Crystal record: LiAg2SbI6 (P4/m)

The starting structure is that of CsSnI3 (P4/mbm), with Sn replaced by equal parts of Li and Sb and Cs replaced by Ag in one ordered arrangement.

Method
PBE: plane-wave DFT (VASP), gave the structure
HSE06: hybrid DFT (VASP), at the PBE geometry
SevenNet-l3i5+D3(BJ): machine-learned potential, relaxed for itself
PBE+D3(BJ): plane-wave DFT (ABINIT), relaxed for itself

Computing times, on virtual CPUs of a shared server
Method | k-points | One run
PBE (VASP) | 3×3×5 | not given
PBE+D3(BJ) (ABINIT) | 3×3×5 | 2 min on 4 CPUs
MS2 (GPAW) | 3×3×5 | not given
HSE06 (VASP) | 2×2×3 | not given
SevenNet-l3i5+D3(BJ) | n/a | under 1 s on 1 CPU
One run is the wall time to compute the 10-atom cell from scratch, at fixed geometry with those k-points, plus any analysis of its bands, orbitals and charges, which differs between methods.

A machine-learned potential finds that this structure, once disturbed, distorts and gains at least 243 meV per atom. Spin-orbit coupling is left out of the properties listed below, though the crystal holds I. The formation energy's elemental references include the I2 molecule.

Structure
The crystal is tetragonal (P4/m). Its primitive cell in extended XYZ format, in Å:
10
Lattice="8.3082 0 0 0 8.3082 0 0 0 5.5735" pbc="T T T"
Li 0 0 2.787
Ag 0 4.154 0
Ag 4.154 0 0
Sb 4.154 4.154 2.787
I 6.932 5.407 2.787
I 5.407 1.376 2.787
I 4.154 4.154 0
I 0 0 0
I 1.376 2.901 2.787
I 2.901 6.932 2.787

Li has 6 I at 2.79 to 3.21 Å; Ag has 4 I at 3.35 Å; Sb has 6 I at 2.79 to 3.05 Å.

Properties
Property | PBE | HSE06 | SevenNet-l3i5+D3(BJ) | PBE+D3(BJ)
Band gap (eV) | 0.24 | 0.42 | n/a | 0.04
Formation energy (eV/atom) | −0.325 | n/a | −0.439 | −0.449
Volume per atom (Å³) | 38.47 | n/a | 34.61 | 34.76
Highest TO phonon at Γ (cm⁻¹) | 270 | n/a | 250 | n/a

The PBE gap is so narrow that the bands may be crossed or inverted.

Stability
At 0 K, PBE finds it unstable, with imaginary vibration at the zone centre (down to 58i cm⁻¹).